Relaxed structures: WMo3S6Se2

In WMo3S6Se2, one Se atom in 6 (next to 3 W) was replaced by As, Br or Sb. All runs used one cell of 36 atoms, in which the atoms and the lattice relaxed.

As substituting for Se (next to 3 W) in WMo3S6Se2 (P3m1), 1 in 6, relaxed in PBE+D3(BJ) (VASP):
{"group": "P31m", "cell": {"a": 5.516, "c": 24.295}, "sites": [["As", "1a", 0, 0, 0.5576], ["Mo", "1a", 0, 0, 0.3783], ["Mo", "1a", 0, 0, 0.8747], ["Mo", "2b", "1/3", "2/3", 0.3786], ["Mo", "2b", "1/3", "2/3", 0.8747], ["Mo", "3c", 0, 0.6667, 0.1219], ["S", "1a", 0, 0, 0.0579], ["S", "1a", 0, 0, 0.1858], ["S", "1a", 0, 0, 0.6937], ["S", "2b", "1/3", "2/3", 0.0579], ["S", "2b", "1/3", "2/3", 0.1858], ["S", "2b", "1/3", "2/3", 0.694], ["S", "3c", 0, 0.6666, 0.9386], ["S", "3c", 0, 0.6668, 0.8108], ["S", "3c", 0, 0.6682, 0.4417], ["Se", "2b", "1/3", "2/3", 0.5591], ["Se", "3c", 0, 0.6662, 0.3076], ["W", "3c", 0, 0.6678, 0.6302]]}

Br substituting for Se (next to 3 W) in WMo3S6Se2 (P3m1), 1 in 6, spin-polarized, relaxed in PBE+D3(BJ) (VASP):
{"group": "P31m", "cell": {"a": 5.498, "c": 24.495}, "sites": [["Br", "1a", 0, 0, 0.5562], ["Mo", "1a", 0, 0, 0.3765], ["Mo", "1a", 0, 0, 0.8765], ["Mo", "2b", "1/3", "2/3", 0.3765], ["Mo", "2b", "1/3", "2/3", 0.8764], ["Mo", "3c", 0, 0.6668, 0.1219], ["S", "1a", 0, 0, 0.0582], ["S", "1a", 0, 0, 0.1855], ["S", "1a", 0, 0, 0.6932], ["S", "2b", "1/3", "2/3", 0.0583], ["S", "2b", "1/3", "2/3", 0.1855], ["S", "2b", "1/3", "2/3", 0.6953], ["S", "3c", 0, 0.6665, 0.4395], ["S", "3c", 0, 0.6666, 0.94], ["S", "3c", 0, 0.6669, 0.8128], ["Se", "2b", "1/3", "2/3", 0.5585], ["Se", "3c", 0, 0.6667, 0.3057], ["W", "3c", 0, 0.6602, 0.6311]]}

Sb substituting for Se (next to 3 W) in WMo3S6Se2 (P3m1), 1 in 6, spin-polarized, relaxed in PBE+D3(BJ) (VASP):
{"group": "P31m", "cell": {"a": 5.504, "c": 24.65}, "sites": [["Mo", "1a", 0, 0, 0.3742], ["Mo", "1a", 0, 0, 0.8769], ["Mo", "2b", "1/3", "2/3", 0.3738], ["Mo", "2b", "1/3", "2/3", 0.8769], ["Mo", "3c", 0, 0.6667, 0.1208], ["S", "1a", 0, 0, 0.0576], ["S", "1a", 0, 0, 0.1838], ["S", "1a", 0, 0, 0.6973], ["S", "2b", "1/3", "2/3", 0.0576], ["S", "2b", "1/3", "2/3", 0.1839], ["S", "2b", "1/3", "2/3", 0.6983], ["S", "3c", 0, 0.6657, 0.4366], ["S", "3c", 0, 0.6666, 0.94], ["S", "3c", 0, 0.6667, 0.8138], ["Sb", "1a", 0, 0, 0.5494], ["Se", "2b", "1/3", "2/3", 0.564], ["Se", "3c", 0, 0.6671, 0.3039], ["W", "3c", 0, 0.6665, 0.6356]]}
